Relaxed structures: RbKPdC2

In RbKPdC2, one C atom in 12 (site 2 of 2) was replaced by B, N or Si. All runs used one cell of 30 atoms, in which the atoms and the lattice relaxed.

RbKPdC2 (P3m1), relaxed in r2SCAN:
{"group": "P3m1", "cell": {"a": 5.256, "c": 5.271}, "sites": [["C", "1c", "2/3", "1/3", 0.6575], ["C", "1c", "2/3", "1/3", 0.8969], ["K", "1b", "1/3", "2/3", 0.5562], ["Pd", "1c", "2/3", "1/3", 0.2785], ["Rb", "1a", 0, 0, 0.992]]}

RbKPdC2 (P3m1), relaxed in r2SCAN+D3(BJ):
{"group": "P3m1", "cell": {"a": 5.203, "c": 5.263}, "sites": [["C", "1c", "2/3", "1/3", 0.6567], ["C", "1c", "2/3", "1/3", 0.8961], ["K", "1b", "1/3", "2/3", 0.5577], ["Pd", "1c", "2/3", "1/3", 0.2779], ["Rb", "1a", 0, 0, 0.9927]]}

B substituting for C (site 2 of 2) in RbKPdC2 (P3m1), 1 in 12, spin-polarized, relaxed in r2SCAN:
{"group": "P31m", "cell": {"a": 9.156, "c": 10.583}, "sites": [["B", "1a", 0, 0, 0.3291], ["C", "1a", 0, 0, 0.4619], ["C", "1a", 0, 0, 0.8309], ["C", "1a", 0, 0, 0.9503], ["C", "2b", "1/3", "2/3", 0.3271], ["C", "2b", "1/3", "2/3", 0.4464], ["C", "2b", "1/3", "2/3", 0.8271], ["C", "2b", "1/3", "2/3", 0.9464], ["K", "3c", 0, 0.6586, 0.2782], ["K", "3c", 0, 0.6629, 0.7757], ["Pd", "1a", 0, 0, 0.1403], ["Pd", "1a", 0, 0, 0.6448], ["Pd", "2b", "1/3", "2/3", 0.1373], ["Pd", "2b", "1/3", "2/3", 0.6375], ["Rb", "3c", 0, 0.3339, 0.9985], ["Rb", "3c", 0, 0.3344, 0.495]]}

B substituting for C (site 2 of 2) in RbKPdC2 (P3m1), 1 in 12, spin-polarized, relaxed in PBEsol:
{"group": "P31m", "cell": {"a": 9.079, "c": 10.525}, "sites": [["B", "1a", 0, 0, 0.3289], ["C", "1a", 0, 0, 0.4627], ["C", "1a", 0, 0, 0.8304], ["C", "1a", 0, 0, 0.9512], ["C", "2b", "1/3", "2/3", 0.3266], ["C", "2b", "1/3", "2/3", 0.4473], ["C", "2b", "1/3", "2/3", 0.8266], ["C", "2b", "1/3", "2/3", 0.9473], ["K", "3c", 0, 0.6597, 0.2762], ["K", "3c", 0, 0.6628, 0.7737], ["Pd", "1a", 0, 0, 0.1395], ["Pd", "1a", 0, 0, 0.6452], ["Pd", "2b", "1/3", "2/3", 0.1374], ["Pd", "2b", "1/3", "2/3", 0.6376], ["Rb", "3c", 0, 0.334, 0.0003], ["Rb", "3c", 0, 0.3341, 0.4963]]}

B substituting for C (site 2 of 2) in RbKPdC2 (P3m1), 1 in 12, spin-polarized, relaxed in r2SCAN+D3(BJ):
{"group": "P31m", "cell": {"a": 9.064, "c": 10.567}, "sites": [["B", "1a", 0, 0, 0.3295], ["C", "1a", 0, 0, 0.4623], ["C", "1a", 0, 0, 0.8313], ["C", "1a", 0, 0, 0.9509], ["C", "2b", "1/3", "2/3", 0.3265], ["C", "2b", "1/3", "2/3", 0.4459], ["C", "2b", "1/3", "2/3", 0.8264], ["C", "2b", "1/3", "2/3", 0.9459], ["K", "3c", 0, 0.6586, 0.2787], ["K", "3c", 0, 0.6631, 0.7764], ["Pd", "1a", 0, 0, 0.1408], ["Pd", "1a", 0, 0, 0.6453], ["Pd", "2b", "1/3", "2/3", 0.1368], ["Pd", "2b", "1/3", "2/3", 0.637], ["Rb", "3c", 0, 0.3339, 0.9986], ["Rb", "3c", 0, 0.3345, 0.4952]]}

N substituting for C (site 2 of 2) in RbKPdC2 (P3m1), 1 in 12, relaxed in r2SCAN:
{"group": "P31m", "cell": {"a": 9.148, "c": 10.48}, "sites": [["C", "1a", 0, 0, 0.4548], ["C", "1a", 0, 0, 0.8355], ["C", "1a", 0, 0, 0.9568], ["C", "2b", "1/3", "2/3", 0.3273], ["C", "2b", "1/3", "2/3", 0.4478], ["C", "2b", "1/3", "2/3", 0.8274], ["C", "2b", "1/3", "2/3", 0.9478], ["K", "3c", 0, 0.6596, 0.2722], ["K", "3c", 0, 0.6633, 0.7805], ["N", "1a", 0, 0, 0.3401], ["Pd", "1a", 0, 0, 0.1457], ["Pd", "1a", 0, 0, 0.6424], ["Pd", "2b", "1/3", "2/3", 0.138], ["Pd", "2b", "1/3", "2/3", 0.6382], ["Rb", "3c", 0, 0.3348, 0.9888], ["Rb", "3c", 0, 0.3397, 0.4969]]}

N substituting for C (site 2 of 2) in RbKPdC2 (P3m1), 1 in 12, relaxed in PBEsol:
{"group": "P31m", "cell": {"a": 9.075, "c": 10.419}, "sites": [["C", "1a", 0, 0, 0.4531], ["C", "1a", 0, 0, 0.8333], ["C", "1a", 0, 0, 0.9561], ["C", "2b", "1/3", "2/3", 0.327], ["C", "2b", "1/3", "2/3", 0.4489], ["C", "2b", "1/3", "2/3", 0.8271], ["C", "2b", "1/3", "2/3", 0.9489], ["K", "3c", 0, 0.6586, 0.2703], ["K", "3c", 0, 0.6636, 0.7784], ["N", "1a", 0, 0, 0.337], ["Pd", "1a", 0, 0, 0.1448], ["Pd", "1a", 0, 0, 0.6409], ["Pd", "2b", "1/3", "2/3", 0.1383], ["Pd", "2b", "1/3", "2/3", 0.6385], ["Rb", "3c", 0, 0.3349, 0.9912], ["Rb", "3c", 0, 0.34, 0.5003]]}

N substituting for C (site 2 of 2) in RbKPdC2 (P3m1), 1 in 12, relaxed in r2SCAN+D3(BJ):
{"group": "P31m", "cell": {"a": 9.052, "c": 10.463}, "sites": [["C", "1a", 0, 0, 0.4549], ["C", "1a", 0, 0, 0.8355], ["C", "1a", 0, 0, 0.9568], ["C", "2b", "1/3", "2/3", 0.3267], ["C", "2b", "1/3", "2/3", 0.4473], ["C", "2b", "1/3", "2/3", 0.8269], ["C", "2b", "1/3", "2/3", 0.9473], ["K", "3c", 0, 0.6605, 0.2734], ["K", "3c", 0, 0.6634, 0.7811], ["N", "1a", 0, 0, 0.34], ["Pd", "1a", 0, 0, 0.1458], ["Pd", "1a", 0, 0, 0.6425], ["Pd", "2b", "1/3", "2/3", 0.1375], ["Pd", "2b", "1/3", "2/3", 0.6377], ["Rb", "3c", 0, 0.3347, 0.989], ["Rb", "3c", 0, 0.3393, 0.4967]]}

Si substituting for C (site 2 of 2) in RbKPdC2 (P3m1), 1 in 12, relaxed in r2SCAN:
{"group": "P31m", "cell": {"a": 9.193, "c": 10.816}, "sites": [["C", "1a", 0, 0, 0.4756], ["C", "1a", 0, 0, 0.8287], ["C", "1a", 0, 0, 0.9439], ["C", "2b", "1/3", "2/3", 0.3266], ["C", "2b", "1/3", "2/3", 0.4439], ["C", "2b", "1/3", "2/3", 0.8265], ["C", "2b", "1/3", "2/3", 0.9439], ["K", "3c", 0, 0.6383, 0.2769], ["K", "3c", 0, 0.6654, 0.7761], ["Pd", "1a", 0, 0, 0.1239], ["Pd", "1a", 0, 0, 0.6512], ["Pd", "2b", "1/3", "2/3", 0.1354], ["Pd", "2b", "1/3", "2/3", 0.6368], ["Rb", "3c", 0, 0.3338, 0.5082], ["Rb", "3c", 0, 0.3349, 0.9959], ["Si", "1a", 0, 0, 0.3225]]}

Si substituting for C (site 2 of 2) in RbKPdC2 (P3m1), 1 in 12, relaxed in PBEsol:
{"group": "P31m", "cell": {"a": 9.117, "c": 10.751}, "sites": [["C", "1a", 0, 0, 0.4788], ["C", "1a", 0, 0, 0.8305], ["C", "1a", 0, 0, 0.9469], ["C", "2b", "1/3", "2/3", 0.3254], ["C", "2b", "1/3", "2/3", 0.4442], ["C", "2b", "1/3", "2/3", 0.8253], ["C", "2b", "1/3", "2/3", 0.9441], ["K", "3c", 0, 0.6396, 0.2749], ["K", "3c", 0, 0.6647, 0.7739], ["Pd", "1a", 0, 0, 0.1253], ["Pd", "1a", 0, 0, 0.6537], ["Pd", "2b", "1/3", "2/3", 0.1349], ["Pd", "2b", "1/3", "2/3", 0.636], ["Rb", "3c", 0, 0.3333, 0.5087], ["Rb", "3c", 0, 0.3348, 0.9971], ["Si", "1a", 0, 0, 0.3246]]}

Si substituting for C (site 2 of 2) in RbKPdC2 (P3m1), 1 in 12, relaxed in r2SCAN+D3(BJ):
{"group": "P31m", "cell": {"a": 9.098, "c": 10.799}, "sites": [["C", "1a", 0, 0, 0.4732], ["C", "1a", 0, 0, 0.8265], ["C", "1a", 0, 0, 0.9417], ["C", "2b", "1/3", "2/3", 0.3272], ["C", "2b", "1/3", "2/3", 0.4445], ["C", "2b", "1/3", "2/3", 0.827], ["C", "2b", "1/3", "2/3", 0.9444], ["K", "3c", 0, 0.6385, 0.2776], ["K", "3c", 0, 0.6657, 0.7769], ["Pd", "1a", 0, 0, 0.1218], ["Pd", "1a", 0, 0, 0.649], ["Pd", "2b", "1/3", "2/3", 0.136], ["Pd", "2b", "1/3", "2/3", 0.6374], ["Rb", "3c", 0, 0.3341, 0.5084], ["Rb", "3c", 0, 0.3352, 0.9962], ["Si", "1a", 0, 0, 0.3203]]}
